Relaxed structures: MgY3Ni8

One point defect at a time was put into MgY3Ni8: Ni vacancy (site 2 of 4); Y vacancy (next to 3 Mg, 12 Ni and 1 Y); Y vacancy (next to 12 Ni and 4 Y). The perfect cell has 36 atoms. Its lattice was held, and the atoms relaxed.

MgY3Ni8 (Cm), relaxed in r2SCAN:
{"group": "Cm", "cell": {"a": 8.607, "b": 4.969, "c": 8.635, "beta": 109.4}, "sites": [["Mg", "2a", 0.3681, 0, 0.1043], ["Ni", "2a", 0.1832, 0, 0.5498], ["Ni", "2a", 0.1837, 0.5, 0.0512], ["Ni", "2a", 0.4309, 0.5, 0.2969], ["Ni", "2a", 0.4329, 0, 0.802], ["Ni", "4b", 0.183, 0.2521, 0.2969], ["Ni", "4b", 0.1845, 0.2484, 0.802], ["Y", "2a", 0.0001, 0, 0.0003], ["Y", "2a", 0.3723, 0.5, 0.6171], ["Y", "2a", 0.49, 0, 0.47]]}

MgY3Ni8 (started in Cm), relaxed in PBEsol (doubtful: it relaxed to a cell whose proportions differ from the given one's by over 8%):
{"group": "R3m", "cell": {"a": 4.938, "c": 24.27}, "sites": [["Mg", "3a", 0, 0, 0.3684], ["Ni", "3a", 0, 0, 0.1832], ["Ni", "3a", 0, 0, 0.6836], ["Ni", "9b", 0.0019, 0.5009, 0.9338], ["Ni", "9b", 0.0023, 0.5011, 0.4324], ["Y", "3a", 0, 0, 0.4905], ["Y", "3a", 0, 0, 0.8722], ["Y", "3a", 0, 0, 0.9998]]}

A neutral Ni vacancy (site 2 of 4) in MgY3Ni8 (Cm), 36-atom cell, relaxed in r2SCAN:
35
Lattice="-7.4539 -4.3035 0 7.4539 -4.3035 0 2.4846 1.4345 8.1449" pbc="T T T"
Y 2.484 -4.31 0.012
Y 7.448 -4.301 0.012
Ni 2.481 -7.155 0.417
Ni -0.01 -2.875 0.417
Ni 4.982 -2.881 0.417
Mg -0.003 -5.737 0.837
Mg -2.485 -1.438 0.837
Mg 2.487 -1.433 0.879
Ni 2.492 -5.76 2.428
Ni -2.486 -5.731 2.382
Ni -6.19 -3.583 2.43
Ni -3.721 -3.591 2.382
Ni -1.246 -3.588 2.378
Ni 1.224 -3.58 2.429
Ni 3.741 -3.569 2.43
Ni 6.196 -3.569 2.428
Ni -0.004 -1.453 2.429
Y 0.031 -5.757 3.809
Y 4.968 -5.701 3.809
Y 2.456 -1.451 3.829
Ni 2.487 -4.307 4.48
Ni 7.452 -4.3 4.48
Y -4.917 -2.897 5.035
Y -0.057 -2.902 5.018
Y 4.971 -2.809 5.035
Ni 1.245 -5.021 6.512
Ni 3.725 -5.02 6.516
Ni 6.213 -5.018 6.512
Ni 2.485 -2.873 6.512
Ni 7.454 -2.871 6.516
Ni 1.239 -0.714 6.512
Ni -1.264 -5.011 6.593
Ni -2.487 -2.893 6.593
Ni 3.747 -0.705 6.6
Y 0.007 -2.865 8.117

A neutral Ni vacancy (site 2 of 4) in MgY3Ni8 (Cm), 36-atom cell, relaxed in PBEsol (doubtful: it relaxed to a cell whose proportions differ from the given one's by over 8%):
35
Lattice="-7.4071 -4.2765 0 7.4071 -4.2765 0 2.469 1.4255 8.09" pbc="T T T"
Y 2.469 -4.282 0.003
Y 7.402 -4.274 0.003
Ni 2.466 -7.114 0.411
Ni -0.008 -2.856 0.411
Ni 4.948 -2.86 0.411
Mg -0.002 -5.701 0.841
Mg -2.469 -1.428 0.841
Mg 2.471 -1.424 0.873
Ni -2.47 -5.695 2.376
Ni 2.473 -5.72 2.414
Ni -6.156 -3.56 2.416
Ni -3.698 -3.568 2.376
Ni -1.239 -3.566 2.373
Ni 1.22 -3.558 2.415
Ni 3.716 -3.551 2.416
Ni 6.159 -3.551 2.414
Ni -0.002 -1.441 2.415
Y 0.021 -5.715 3.799
Y 4.938 -5.677 3.799
Y 2.45 -1.437 3.812
Ni 2.471 -4.28 4.448
Ni 7.405 -4.273 4.448
Y -4.897 -2.874 4.996
Y -0.044 -2.877 4.983
Y 4.939 -2.804 4.996
Ni -1.255 -4.979 6.531
Ni 1.236 -4.988 6.466
Ni 3.701 -4.99 6.47
Ni -2.47 -2.873 6.531
Ni 2.471 -2.854 6.466
Ni 7.406 -2.853 6.47
Ni -1.233 -0.712 6.466
Ni 1.232 -0.71 6.466
Ni 3.723 -0.702 6.537
Y 0.005 -2.848 8.061

A neutral Y vacancy (next to 3 Mg, 12 Ni and 1 Y) in MgY3Ni8 (Cm), 36-atom cell, relaxed in r2SCAN:
35
Lattice="-7.4539 -4.3035 0 7.4539 -4.3035 0 2.4846 1.4345 8.1449" pbc="T T T"
Y -2.487 -4.312 0.107
Y 2.476 -4.302 0.107
Ni -0.003 -2.911 0.418
Ni 4.931 -2.851 0.418
Ni -4.929 -2.846 0.415
Mg 0 -6.412 0.619
Mg -1.945 -1.123 0.63
Mg 1.901 -1.098 0.619
Ni -1.229 -3.557 2.447
Ni 3.759 -3.589 2.447
Ni 6.216 -3.601 2.44
Ni -0.011 -1.424 2.44
Ni -2.435 -5.762 2.45
Ni 2.457 -5.766 2.451
Ni -6.206 -3.583 2.451
Ni -3.765 -3.596 2.451
Ni 1.246 -3.532 2.45
Y -2.576 -1.487 3.749
Y 0.069 -5.748 3.753
Y 2.511 -1.37 3.753
Ni -2.481 -4.304 4.486
Ni 2.486 -4.3 4.486
Ni 0.008 0.005 4.487
Y 4.989 -2.881 5.017
Y -0.001 -2.846 5.017
Y -4.981 -2.876 5.571
Ni 1.163 -4.957 6.499
Ni 3.804 -4.962 6.5
Ni -2.395 -2.832 6.5
Ni 7.361 -2.829 6.51
Ni 1.231 -0.818 6.51
Ni 3.743 -0.818 6.499
Ni -1.282 -4.995 6.552
Ni 2.487 -2.916 6.552
Ni -1.202 -0.694 6.558

A neutral Y vacancy (next to 3 Mg, 12 Ni and 1 Y) in MgY3Ni8 (Cm), 36-atom cell, relaxed in PBEsol (doubtful: it relaxed to a cell whose proportions differ from the given one's by over 8%):
35
Lattice="-7.4071 -4.2765 0 7.4071 -4.2765 0 2.469 1.4255 8.09" pbc="T T T"
Y -2.472 -4.282 0.09
Y 2.463 -4.276 0.09
Ni -0.002 -2.904 0.412
Ni -4.889 -2.823 0.412
Ni 4.891 -2.826 0.412
Mg 0 -6.332 0.634
Mg -1.957 -1.13 0.641
Mg 1.924 -1.111 0.634
Ni -2.429 -5.721 2.431
Ni 2.447 -5.725 2.437
Ni -6.164 -3.559 2.445
Ni -3.735 -3.571 2.437
Ni 3.728 -3.564 2.429
Ni 6.174 -3.575 2.43
Ni -1.223 -3.543 2.429
Ni 1.238 -3.52 2.431
Ni -0.009 -1.419 2.43
Y 0.062 -5.712 3.743
Y -2.55 -1.472 3.739
Y 2.491 -1.366 3.743
Ni -2.466 -4.277 4.455
Ni 2.47 -4.273 4.455
Ni 0.006 0.003 4.457
Y 4.954 -2.861 4.98
Y -0.001 -2.832 4.98
Y -4.949 -2.857 5.5
Ni -1.272 -4.966 6.502
Ni 1.16 -4.93 6.452
Ni 3.776 -4.935 6.453
Ni 2.471 -2.895 6.502
Ni -2.386 -2.816 6.453
Ni 7.32 -2.814 6.461
Ni 1.223 -0.806 6.461
Ni 3.718 -0.806 6.452
Ni -1.198 -0.692 6.508

A neutral Y vacancy (next to 12 Ni and 4 Y) in MgY3Ni8 (Cm), 36-atom cell, relaxed in r2SCAN:
35
Lattice="-7.4539 -4.3035 0 7.4539 -4.3035 0 2.4846 1.4345 8.1449" pbc="T T T"
Ni -4.988 -2.88 0.362
Ni 4.988 -2.879 0.417
Ni 0 -2.848 0.417
Mg -0.015 -5.79 0.981
Mg -2.418 -1.396 0.986
Mg 2.432 -1.422 0.981
Ni -6.257 -3.612 2.25
Ni 2.482 -5.732 2.309
Ni -3.723 -3.592 2.309
Ni -2.441 -5.751 2.43
Ni -1.213 -3.612 2.429
Ni 6.206 -3.621 2.385
Ni 1.253 -3.542 2.43
Ni 3.72 -3.548 2.429
Ni -0.033 -1.422 2.385
Y 0.428 -5.992 4.061
Y -2.902 -1.675 4.059
Y 2.479 -0.937 4.061
Ni -2.353 -4.384 4.48
Ni 2.481 -4.15 4.48
Ni -0.133 -0.077 4.465
Y -0.001 -2.868 4.901
Y 4.97 -2.87 4.901
Ni -1.213 -5.042 6.533
Ni 3.707 -4.922 6.542
Ni -2.409 -2.935 6.542
Ni 2.481 -2.833 6.533
Ni -1.266 -0.731 6.519
Ni 1.256 -4.928 6.554
Ni 7.384 -2.93 6.554
Ni 3.815 -0.752 6.554
Ni 1.154 -0.747 6.554
Y -4.97 -2.869 7.733
Y 0.006 -2.872 8.118
Y 4.97 -2.863 8.118

A neutral Y vacancy (next to 12 Ni and 4 Y) in MgY3Ni8 (Cm), 36-atom cell, relaxed in PBEsol (doubtful: it relaxed to a cell whose proportions differ from the given one's by over 8%):
35
Lattice="-7.4071 -4.2765 0 7.4071 -4.2765 0 2.469 1.4255 8.09" pbc="T T T"
Ni -4.952 -2.859 0.362
Ni 4.953 -2.859 0.412
Ni 0 -2.834 0.412
Mg -0.014 -5.75 0.968
Mg -2.408 -1.39 0.972
Mg 2.421 -1.413 0.968
Ni -6.216 -3.589 2.247
Ni 2.467 -5.692 2.304
Ni -3.696 -3.57 2.304
Ni -2.426 -5.714 2.415
Ni -1.205 -3.589 2.414
Ni 6.163 -3.598 2.374
Ni 1.245 -3.52 2.415
Ni 3.696 -3.526 2.414
Ni -0.034 -1.416 2.374
Y 0.409 -5.946 4.03
Y -2.868 -1.656 4.028
Y 2.463 -0.949 4.03
Ni -0.127 -0.073 4.435
Ni -2.344 -4.353 4.45
Ni 2.465 -4.13 4.45
Y 0 -2.85 4.873
Y 4.938 -2.852 4.873
Ni -1.207 -5.009 6.49
Ni 1.245 -4.905 6.506
Ni 3.688 -4.9 6.495
Ni -2.4 -2.909 6.495
Ni 7.343 -2.904 6.505
Ni 2.466 -2.818 6.49
Ni -1.256 -0.725 6.476
Ni 1.156 -0.742 6.505
Ni 3.782 -0.746 6.506
Y -4.938 -2.851 7.689
Y 0.005 -2.854 8.058
Y 4.938 -2.845 8.058
